Tetragonal Y6Hg2AlIn3 from first principles

Y6Hg2AlIn3 was modelled from Y3ZnAl2 (P4/mmm) by replacing 75% of the Al by In in an ordered pattern, then replacing Zn by Hg.

We optimised the atoms and lattice with plane-wave r2SCAN in our DFT code, keeping the symmetry. For comparison we relaxed it with the hybrid HSE06 (our DFT code) and PBEsol (our DFT code).

Computing times, on virtual CPUs of a shared AMD EPYC server
Method | k-points | One run
r2SCAN (our DFT code) | 6×6×6 | 1.7 min on 1 CPU
PBEsol (our DFT code) | 6×6×6 | 58 s on 1 CPU
r2SCAN-L (VASP) | 6×6×6 | not given
r2SCAN+SOC (our DFT code) | 6×6×6 | 82 s on 4 CPUs
HSE06 (our DFT code) | 6×6×6 | 79 s on 12 CPUs
HISS (our DFT code) | 6×6×6 | 97 s on 12 CPUs
One run is the wall time to compute the 12-atom cell from scratch, at fixed geometry with those k-points, plus any analysis of its bands, orbitals and charges, which differs between methods.

HSE06 tends to make a metal's bands too wide and its moments too large, so a GGA is often nearer to measurement. The density of states is a broadened average over interpolated bands, and can be 20% or more from the value at the Fermi level itself.

Formation energy (eV/atom): r2SCAN gives −0.586, HSE06 gives −0.586, PBEsol gives −0.550
Volume per atom (Å³): r2SCAN gives 25.70, HSE06 gives 25.74, PBEsol gives 24.81
Bulk modulus (GPa): PBEsol gives 69
Density of states within 0.4 eV of E_F (states/eV per atom): r2SCAN gives 0.60, HSE06 gives 0.49, PBEsol gives 0.68
Shear modulus (GPa): PBEsol gives 29
Debye temperature from elasticity (K): PBEsol gives 228

It has no band gap in r2SCAN, and the states at the Fermi level are mainly Y d. It has none in HSE06 or HISS either.

At 0 K, r2SCAN finds no imaginary vibration at the zone centre.

The crystal is tetragonal (I4mm). Its primitive cell in extended XYZ format, in Å:
12
Lattice="-3.6861 3.6861 0 -3.6861 -3.6861 0 3.6861 0 11.3503" pbc="T T T"
In -1.843 -1.843 1.947
In -1.843 -1.843 9.441
In -1.843 1.843 9.432
Al -1.843 1.843 1.941
Hg -1.843 -1.843 5.647
Hg -1.843 1.843 5.624
Y 0 0 0.06
Y -3.686 0 0.06
Y 0 0 3.799
Y -3.686 0 3.799
Y 0 0 7.5
Y -3.686 0 7.5